Monoclinic Ru2TiMoSi4 from first principles

This crystal was modelled from W2TiMoSi4 (Pm; itself made from TiSi by substitution) by replacing W by Ru.

r2SCAN: meta-GGA DFT (our DFT code), gave the structure
HSE06: hybrid DFT (our DFT code), at the r2SCAN geometry
PBEsol: plane-wave DFT (our DFT code), relaxed for itself

Computing times, on virtual CPUs of a shared AMD EPYC server
Method | k-points | One run
r2SCAN (our DFT code) | 8×10×7 | 2.1 min on 1 CPU
PBEsol (our DFT code) | 8×10×7 | 86 s on 1 CPU
TPSS (Quantum ESPRESSO) | 8×10×7 | not given
HSE06 (our DFT code) | 7×8×6 | 2 min on 4 CPUs
One run is the wall time to compute the 8-atom cell from scratch, at fixed geometry with those k-points, plus any analysis of its bands, orbitals and charges, which differs between methods.

HSE06 tends to make a metal's bands too wide and its moments too large, so a GGA is often nearer to measurement. The density of states is a broadened average over interpolated bands, and can be 20% or more from the value at the Fermi level itself.

The crystal is monoclinic (Pm). Its primitive cell in JSON:
{"lattice_angstrom": [[4.6706, 0.0, -0.0317], [0.0, 3.9701, 0.0], [-0.0395, 0.0, 5.9095]], "species": ["Si", "Si", "Si", "Si", "Ti", "Mo", "Ru", "Ru"], "fractional": [[0.8396, 0.5, 0.5496], [0.1335, 0.0, 0.446], [0.3613, 0.0, 0.964], [0.6606, 0.5, 0.0476], [0.3568, 0.5, 0.6723], [0.1483, 0.5, 0.189], [0.6212, 0.0, 0.3305], [0.8787, 0.0, 0.801]]}

Property | Method and value
Formation energy (eV/atom) | r2SCAN gives −0.456, PBEsol gives −0.507
Volume per atom (Å³) | r2SCAN gives 13.70, PBEsol gives 13.53
Bulk modulus (GPa) | PBEsol gives 207
Density of states at E_F (states/eV per atom) | r2SCAN gives 0.58, HSE06 gives 0.21, PBEsol gives 0.66
Shear modulus (GPa) | PBEsol gives 80

It has no band gap in r2SCAN, and the states at the Fermi level are mainly Ru d and Ti d. It has none in HSE06 either.

At 0 K, r2SCAN finds no imaginary vibration in a supercell of 144 atoms, though the machine-learned potential MACE-MPA-0 finds it unstable, with imaginary vibration in a supercell of 64 atoms (down to 28i cm⁻¹).